Crystal record: HgMg3S3Te (R3m)

This crystal was derived from HgZn3S3Te (R3m; itself made from ZnS by substitution) by replacing Zn by Mg.

How was it computed?
VASP relaxed the cell in r2SCAN, with PBE PAW potentials (Mg, S, Te, Hg), a 450 eV cutoff, Gaussian smearing of 0.02 eV. That geometry also served for the hybrid HSE06 (VASP). A copy was also relaxed with PBEsol (VASP).

Computing times, on virtual CPUs of a shared AMD EPYC server
Method | k-points | One run
r2SCAN (VASP) | 7×7×7 | 5.4 min on 2 CPUs
PBEsol (VASP) | 7×7×7 | 2.2 min on 1 CPU
mTASK (VASP) | 7×7×7 | 14 min on 1 CPU
HSE06 (VASP) | 4×4×4 | 3.2 min on 16 CPUs
One run is the wall time to compute the 8-atom cell from scratch, at fixed geometry with those k-points, plus any analysis of its bands, orbitals and charges, which differs between methods. Semilocal runs correct the energies, forces and stresses of HSE06 (VASP) for a coarse k-mesh, and a single run's time leaves them out.

Spin-orbit coupling is left out of the properties listed below, though the crystal holds Hg and Te. The formation energy's elemental references include the S8 molecule. The HSE06 k-mesh is coarse, which can put its gap about 0.1 eV off.

Where are the atoms?
{"space_group": "R3m (No. 160, hexagonal axes)", "abc_angstrom": [4.161, 4.161, 41.07], "angles": [90, 90, 120], "sites": [["S", "3a", 0, 0, 0.1793], ["S", "3a", 0, 0, 0.4368], ["S", "3a", 0, 0, 0.693], ["Mg", "3a", 0, 0, 0.0093], ["Mg", "3a", 0, 0, 0.4967], ["Mg", "3a", 0, 0, 0.7528], ["Te", "3a", 0, 0, 0.941], ["Hg", "3a", 0, 0, 0.2411]]}

What does the calculation predict?
Property | Method and value
Band gap (eV) | r2SCAN gives 0.65, HSE06 gives 0.94, PBEsol gives 0.18
Formation energy (eV/atom) | r2SCAN gives −1.178, PBEsol gives −0.998
Volume per atom (Å³) | r2SCAN gives 25.66, PBEsol gives 25.42
Harmonic-mean electron mass (m_e) | r2SCAN gives 0.168

In r2SCAN the gap is direct; the valence edge is mainly Te p. mTASK in the program VASP disagrees on the harmonic-mean electron mass, giving 0.602 m_e. mBJ in the program VASP has no result, as it failed a test of convergence.

What is known of its stability?
At 0 K, the machine-learned potential PET-MAD-S 1.6 finds no imaginary vibration in a supercell of 32 atoms.